Relaxed structures: PbTiO3

The crystal structure of PbTiO3 was changed from P4mm to Pm-3m or Pmmm. The composition was held, and the atoms and the lattice relaxed within each structure's symmetry.

PbTiO3 (P4mm), relaxed in SCAN (GPAW):
{"group": "P4mm", "cell": {"a": 3.852, "c": 4.418}, "sites": [["O", "1b", 0.5, 0.5, 0.9853], ["O", "2c", 0, 0.5, 0.4882], ["Pb", "1a", 0, 0, 0.1383], ["Ti", "1b", 0.5, 0.5, 0.5902]]}

PbTiO3 (Pm-3m), started as Pm-3m, unstable to distortion according to a learned potential, relaxed in SCAN (GPAW):
{"group": "Pm-3m", "cell": {"a": 3.934}, "sites": [["O", "3c", 0, 0.5, 0.5], ["Pb", "1a", 0, 0, 0], ["Ti", "1b", 0.5, 0.5, 0.5]]}
